Crystal record: Cr3MnNi2B4 (Cmcm)

The starting structure is that of Cr2IrB2 (Cmcm), with Ir replaced by Ni, and the Cr on one of its sites replaced by Mn.

Method
VASP relaxed the atoms and the lattice in PBE, with PBE PAW potentials (B, Cr_pv, Mn_pv, Ni_pv), a 520 eV cutoff, Gaussian smearing of 0.1 eV and 9×9×2 k-points along the computed cell's own vectors. The spins are collinear and spin–orbit coupling is left out, so no moment has an orbital part. An atom's moment is the part within a sphere round it, so the atoms' moments needn't add up to the cell's. In a test, such moments on V to Ni lay typically 0.2 to 0.4 μB from measured ordered moments. In a test, a search of spin orders like the one below ended with antiparallel spins for three in four known antiferromagnets, and with parallel ones for seven in eight ferromagnets.

Computing times, on virtual CPUs of a shared server
Method | k-points | Work | Runs | Total CPU time
PBE (VASP) | 9×9×2 | 1 cell of 20 atoms, relaxed | 4 | 8.7 h
A total includes any relaxation, mostly from another method's geometry, and further runs for band edges, spin states, other properties or references, whose cells and meshes can differ.

The PBE formation energy is against the pure elements, each relaxed by the same method, and has no fitted corrections. In a test on known compounds, such values lay typically 0.05 eV per atom from measured enthalpies, and over 0.18 in one case of ten. It doesn't show whether the crystal is stable against other compounds.

Structure
The crystal is orthorhombic, Cmcm (No. 63), with a = 2.988 Å, b = 9.438 Å, c = 12.502 Å. These and the sites are of the conventional cell, and the computed one has 20 atoms.

Element | Site | Position | Spin moment in PBE (μB)
B | 8f | 0, 0.1939, 0.1241 | −0.01
B | 8f | 0, 0.3698, 0.1786 | −0.01
Cr | 8f | 0, 0.1665, 0.5576 | −0.02
Cr | 4c | 0, 0.0053, 1/4 | 0.23
Mn | 4c | 0, 0.7277, 1/4 | 0.84
Ni | 8f | 0, 0.5589, 0.0894 | 0.03

Results
Net spin moment of the 20-atom cell: PBE gives 2.07 μB
Formation energy: PBE gives −0.369 eV/atom
Volume: PBE gives 8.81 Å³ per atom

In PBE the state given has parallel spins, and no gap or one of under 0.1 eV. Its spins started with sizes of 3 μB on Cr, 4 μB on Mn and 1.5 μB on Ni. The crystal was first relaxed from a start with parallel spins, and one other pattern of signs was then tried at that geometry. The first state is the one given. The other had antiparallel spins that cancel, and lay 2 meV per atom of Mn above it. So small a difference leaves the true order open. The relaxation kept the symmetry of the atoms and their starting spins. Any distortions of under 0.02 Å were then averaged out.